Relaxed structures: ZrTiSe4

In ZrTiSe4, every Ti atom was replaced by V, Mo, Sn or Hf. Each began in the structure of ZrTiSe4, and the atoms and the lattice relaxed within its symmetry.

ZrTiSe4 (C2/m), relaxed in r2SCAN+rVV10:
{"group": "C2/m", "cell": {"a": 13.792, "b": 3.675, "c": 6.368, "beta": 117.33}, "sites": [["Se", "4i", 0.1242, 0, 0.7783], ["Se", "4i", 0.1275, 0.5, 0.3058], ["Ti", "2d", 0, 0.5, 0.5], ["Zr", "2a", 0, 0, 0]]}

ZrVSe4 (C2/m), spin-polarized, relaxed in rVV10:
{"group": "C2/m", "cell": {"a": 13.765, "b": 3.642, "c": 6.318, "beta": 116.94}, "sites": [["Se", "4i", 0.1264, 0, 0.7753], ["Se", "4i", 0.1318, 0.5, 0.3098], ["V", "2d", 0, 0.5, 0.5], ["Zr", "2a", 0, 0, 0]]}

ZrMoSe4 (C2/m), spin-polarized, unstable to distortion according to a learned potential, relaxed in rVV10:
{"group": "C2/m", "cell": {"a": 13.936, "b": 3.597, "c": 6.231, "beta": 116.15}, "sites": [["Mo", "2d", 0, 0.5, 0.5], ["Se", "4i", 0.131, 0, 0.7851], ["Se", "4i", 0.134, 0.5, 0.3073], ["Zr", "2a", 0, 0, 0]]}

ZrSnSe4 (C2/m), relaxed in r2SCAN+rVV10:
{"group": "C2/m", "cell": {"a": 13.935, "b": 3.796, "c": 6.69, "beta": 117.28}, "sites": [["Se", "4i", 0.1269, 0.5, 0.9609], ["Se", "4i", 0.127, 0, 0.4572], ["Sn", "2d", 0, 0.5, 0.5], ["Zr", "2a", 0, 0, 0]]}

ZrSnSe4 (C2/m), relaxed in rVV10:
{"group": "C2/m", "cell": {"a": 13.778, "b": 3.859, "c": 6.868, "beta": 118.3}, "sites": [["Se", "4i", 0.1311, 0.5, 0.9682], ["Se", "4i", 0.1321, 0, 0.4543], ["Sn", "2d", 0, 0.5, 0.5], ["Zr", "2a", 0, 0, 0]]}

ZrHfSe4 (C2/m), relaxed in r2SCAN+rVV10:
{"group": "C2/m", "cell": {"a": 14.01, "b": 3.769, "c": 6.53, "beta": 117.78}, "sites": [["Hf", "2d", 0, 0.5, 0.5], ["Se", "4i", 0.1259, 0, 0.4618], ["Se", "4i", 0.1264, 0.5, 0.9571], ["Zr", "2a", 0, 0, 0]]}

ZrHfSe4 (C2/m), relaxed in rVV10:
{"group": "C2/m", "cell": {"a": 14.022, "b": 3.807, "c": 6.595, "beta": 118.04}, "sites": [["Hf", "2d", 0, 0.5, 0.5], ["Se", "4i", 0.1285, 0, 0.464], ["Se", "4i", 0.1289, 0.5, 0.96], ["Zr", "2a", 0, 0, 0]]}

ZrSnSe4 (C2/m), held on the lattice of ZrTiSe4, relaxed in r2SCAN+rVV10:
{"group": "C2/m", "cell": {"a": 13.792, "b": 3.675, "c": 6.368, "beta": 117.34}, "sites": [["Se", "4i", 0.133, 0.5, 0.293], ["Se", "4i", 0.133, 0, 0.7967], ["Sn", "2d", 0, 0.5, 0.5], ["Zr", "2a", 0, 0, 0]]}

ZrSnSe4 (C2/m), held on the lattice of ZrTiSe4, relaxed in rVV10:
{"group": "C2/m", "cell": {"a": 13.807, "b": 3.708, "c": 6.425, "beta": 117.54}, "sites": [["Se", "4i", 0.1363, 0.5, 0.2932], ["Se", "4i", 0.1374, 0, 0.8066], ["Sn", "2d", 0, 0.5, 0.5], ["Zr", "2a", 0, 0, 0]]}
